Relaxed structures: HfZr2TiSi8

In HfZr2TiSi8, every Hf atom was replaced by Nb, Mo or Ta. Each began in the structure of HfZr2TiSi8, and the atoms and the lattice relaxed within its symmetry.

NbZr2TiSi8 (Amm2), relaxed in PBEsol (VASP):
{"group": "Amm2", "cell": {"a": 7.249, "b": 3.593, "c": 14.102}, "sites": [["Nb", "2b", 0.5, 0, 0.8957], ["Si", "2a", 0, 0, 0.2569], ["Si", "2a", 0, 0, 0.5488], ["Si", "2b", 0.5, 0, 0.253], ["Si", "2b", 0.5, 0, 0.5509], ["Si", "4c", 0.2472, 0, 0.4372], ["Si", "4c", 0.2475, 0, 0.7557], ["Ti", "2a", 0, 0, 0.8972], ["Zr", "4c", 0.2496, 0, 0.1058]]}

MoZr2TiSi8 (Amm2), relaxed in PBEsol (VASP):
{"group": "Amm2", "cell": {"a": 7.21, "b": 3.6, "c": 13.934}, "sites": [["Mo", "2b", 0.5, 0, 0.8934], ["Si", "2a", 0, 0, 0.2586], ["Si", "2a", 0, 0, 0.5474], ["Si", "2b", 0.5, 0, 0.2553], ["Si", "2b", 0.5, 0, 0.5515], ["Si", "4c", 0.2486, 0, 0.7568], ["Si", "4c", 0.2517, 0, 0.4347], ["Ti", "2a", 0, 0, 0.8991], ["Zr", "4c", 0.2512, 0, 0.1058]]}

TaZr2TiSi8 (Amm2), relaxed in PBEsol (VASP):
{"group": "Amm2", "cell": {"a": 7.247, "b": 3.596, "c": 14.088}, "sites": [["Si", "2a", 0, 0, 0.4509], ["Si", "2a", 0, 0, 0.743], ["Si", "2b", 0.5, 0, 0.4494], ["Si", "2b", 0.5, 0, 0.7469], ["Si", "4c", 0.247, 0, 0.5629], ["Si", "4c", 0.2475, 0, 0.2442], ["Ta", "2b", 0.5, 0, 0.1042], ["Ti", "2a", 0, 0, 0.103], ["Zr", "4c", 0.2496, 0, 0.8942]]}

MoZr2TiSi8 (Amm2), held on the lattice of HfZr2TiSi8, relaxed in r2SCAN (VASP):
{"group": "Amm2", "cell": {"a": 7.269, "b": 3.643, "c": 14.499}, "sites": [["Mo", "2b", 0.5, 0, 0.11], ["Si", "2a", 0, 0, 0.4563], ["Si", "2a", 0, 0, 0.7416], ["Si", "2b", 0.5, 0, 0.4515], ["Si", "2b", 0.5, 0, 0.7436], ["Si", "4c", 0.2496, 0, 0.2431], ["Si", "4c", 0.2533, 0, 0.5624], ["Ti", "2a", 0, 0, 0.1029], ["Zr", "4c", 0.2517, 0, 0.8916]]}

MoZr2TiSi8 (Amm2), held on the lattice of HfZr2TiSi8, relaxed in PBEsol (VASP):
{"group": "Amm2", "cell": {"a": 7.259, "b": 3.634, "c": 14.228}, "sites": [["Mo", "2b", 0.5, 0, 0.1079], ["Si", "2a", 0, 0, 0.4538], ["Si", "2a", 0, 0, 0.7416], ["Si", "2b", 0.5, 0, 0.4492], ["Si", "2b", 0.5, 0, 0.7441], ["Si", "4c", 0.2492, 0, 0.2432], ["Si", "4c", 0.2528, 0, 0.5644], ["Ti", "2a", 0, 0, 0.1018], ["Zr", "4c", 0.2515, 0, 0.8932]]}
